Relaxed structures: AlF3

In AlF3, a fraction x of the Al atoms was replaced by Sc. Every composition used one cell of 12 atoms with 3 of these sites, and the atoms and the lattice relaxed.

ScAl2F9 (P-3m1), relaxed in PBEsol (our DFT code):
{"group": "P-3m1", "cell": {"a": 5.28, "c": 6.534}, "sites": [["Al", "2d", "1/3", "2/3", 0.6536], ["F", "3f", 0, 0.5, 0.5], ["F", "6i", 0.1745, 0.3491, 0.8168], ["Sc", "1a", 0, 0, 0]]}

ScAl2F9 (P-3m1), relaxed in r2SCAN+D3(BJ)-ATM (our DFT code):
{"group": "P-3m1", "cell": {"a": 5.262, "c": 6.523}, "sites": [["Al", "2d", "1/3", "2/3", 0.3472], ["F", "3f", 0, 0.5, 0.5], ["F", "6i", 0.1749, 0.3498, 0.1844], ["Sc", "1a", 0, 0, 0]]}

ScAl2F9 (P-3m1), relaxed in LDA (CP2K):
{"group": "P-3m1", "cell": {"a": 5.214, "c": 6.465}, "sites": [["Al", "2d", "1/3", "2/3", 0.3469], ["F", "3f", 0, 0.5, 0.5], ["F", "6i", 0.1743, 0.3487, 0.1837], ["Sc", "1a", 0, 0, 0]]}

Sc2AlF9 (P-3m1), relaxed in PBEsol (our DFT code):
{"group": "P-3m1", "cell": {"a": 5.483, "c": 6.743}, "sites": [["Al", "1a", 0, 0, 0], ["F", "3f", 0, 0.5, 0.5], ["F", "6i", 0.1567, 0.3134, 0.1539], ["Sc", "2d", "1/3", "2/3", 0.3196]]}

Sc2AlF9 (P-3m1), relaxed in r2SCAN+D3(BJ)-ATM (our DFT code):
{"group": "P-3m1", "cell": {"a": 5.477, "c": 6.74}, "sites": [["Al", "1b", 0, 0, 0.5], ["F", "3e", 0, 0.5, 0], ["F", "6i", 0.1561, 0.3122, 0.6531], ["Sc", "2d", "1/3", "2/3", 0.8188]]}

ScF3 (Pm-3m), relaxed in r2SCAN+D3(BJ)-ATM (our DFT code):
{"group": "Pm-3m", "cell": {"a": 4.025}, "sites": [["F", "3d", 0, 0, 0.5], ["Sc", "1a", 0, 0, 0]]}
